Crystal record: Co4VZrSi4 (C2/m)

Co4VZrSi4 was derived from Co4HfZrSi4 (C2/m; itself made from Co2HfSi2 by substitution) by replacing Hf by V.

Structure relaxed by PBEsol in the program GPAW. Relaxed separately: the machine-learned potential PET-OMat-S.

Computing times, on virtual CPUs of a shared server
Method | k-points | One run
PBEsol (GPAW) | 9×9×4 | 7.7 min on 8 CPUs
PET-OMat-S | n/a | under 1 s on 1 CPU
One run is the wall time to compute the 10-atom cell from scratch, at fixed geometry with those k-points, plus any analysis of its bands, orbitals and charges, which differs between methods.

The density of states is a broadened average over interpolated bands, and can be 20% or more from the value at the Fermi level itself. The spins were started parallel, and another order may lie lower.

The crystal is monoclinic (C2/m). Its primitive cell in POSCAR format:
Co4VZrSi4
1.0
5.1485 -1.8165 0.0599
5.1485 1.8165 0.0599
-2.597 0 6.7588
Si Co Zr V
4 4 1 1
Direct
0.3771 0.3771 0.1967
0.6153 0.6153 0.3179
0.3847 0.3847 0.6821
0.6229 0.6229 0.8033
0.2445 0.2445 0.375
0.7458 0.7458 0.1255
0.2542 0.2542 0.8745
0.7555 0.7555 0.625
0 0 0
0 0 0.5

Property | PBEsol | PET-OMat-S
Formation energy (eV/atom) | −0.629 | −0.580
Spin moment per atom (μB) | 0.05 | n/a
Volume per atom (Å³) | 12.70 | 13.03
Bulk modulus (GPa) | n/a | 179
Density of states at E_F (states/eV per atom) | 0.59 | n/a

It has no band gap in PBEsol, and the states at the Fermi level are mainly Co d and V d.

At 0 K, PET-OMat-S finds no imaginary vibration in a supercell of 80 atoms.